Relaxed structures: XeF2

Hydrostatic pressure was applied to XeF2. The atoms and the lattice relaxed at each pressure.

XeF2 (I4/mmm), relaxed in rVV10 (VASP):
{"group": "I4/mmm", "cell": {"a": 4.157, "c": 7.067}, "sites": [["F", "4e", 0, 0, 0.2924], ["Xe", "2a", 0, 0, 0]]}

XeF2 (I4/mmm), relaxed in vdW-DF3-opt1 (Quantum ESPRESSO):
{"group": "I4/mmm", "cell": {"a": 4.157, "c": 7.021}, "sites": [["F", "4e", 0, 0, 0.2909], ["Xe", "2a", 0, 0, 0]]}

XeF2 (I4/mmm), at 2 GPa, relaxed in LDA (GPAW):
{"group": "I4/mmm", "cell": {"a": 3.879, "c": 6.802}, "sites": [["F", "4e", 0, 0, 0.2924], ["Xe", "2a", 0, 0, 0]]}

XeF2 (I4/mmm), at 2 GPa, relaxed in vdW-DF3-opt1 (Quantum ESPRESSO):
{"group": "I4/mmm", "cell": {"a": 3.994, "c": 6.943}, "sites": [["F", "4e", 0, 0, 0.2938], ["Xe", "2a", 0, 0, 0]]}

XeF2 (I4/mmm), at 4 GPa, relaxed in rVV10 (VASP):
{"group": "I4/mmm", "cell": {"a": 3.917, "c": 6.952}, "sites": [["F", "4e", 0, 0, 0.2962], ["Xe", "2a", 0, 0, 0]]}

XeF2 (I4/mmm), at 4 GPa, relaxed in LDA (GPAW):
{"group": "I4/mmm", "cell": {"a": 3.797, "c": 6.762}, "sites": [["F", "4e", 0, 0, 0.2938], ["Xe", "2a", 0, 0, 0]]}

XeF2 (I4/mmm), at 4 GPa, relaxed in vdW-DF3-opt1 (Quantum ESPRESSO):
{"group": "I4/mmm", "cell": {"a": 3.894, "c": 6.895}, "sites": [["F", "4e", 0, 0, 0.2954], ["Xe", "2a", 0, 0, 0]]}

XeF2 (I4/mmm), at 6 GPa, relaxed in HSE06+D3 (VASP):
{"group": "I4/mmm", "cell": {"a": 3.892, "c": 6.874}, "sites": [["F", "4e", 0, 0, 0.2894], ["Xe", "2a", 0, 0, 0]]}

XeF2 (I4/mmm), at 6 GPa, relaxed in rVV10 (VASP):
{"group": "I4/mmm", "cell": {"a": 3.846, "c": 6.919}, "sites": [["F", "4e", 0, 0, 0.2971], ["Xe", "2a", 0, 0, 0]]}

XeF2 (I4/mmm), at 6 GPa, relaxed in r2SCAN+D3(BJ) (our DFT code):
{"group": "I4/mmm", "cell": {"a": 3.848, "c": 6.868}, "sites": [["F", "4e", 0, 0, 0.2919], ["Xe", "2a", 0, 0, 0]]}

XeF2 (I4/mmm), at 6 GPa, relaxed in LDA (GPAW):
{"group": "I4/mmm", "cell": {"a": 3.733, "c": 6.737}, "sites": [["F", "4e", 0, 0, 0.2945], ["Xe", "2a", 0, 0, 0]]}

XeF2 (I4/mmm), at 6 GPa, relaxed in vdW-DF3-opt1 (Quantum ESPRESSO):
{"group": "I4/mmm", "cell": {"a": 3.82, "c": 6.861}, "sites": [["F", "4e", 0, 0, 0.2965], ["Xe", "2a", 0, 0, 0]]}
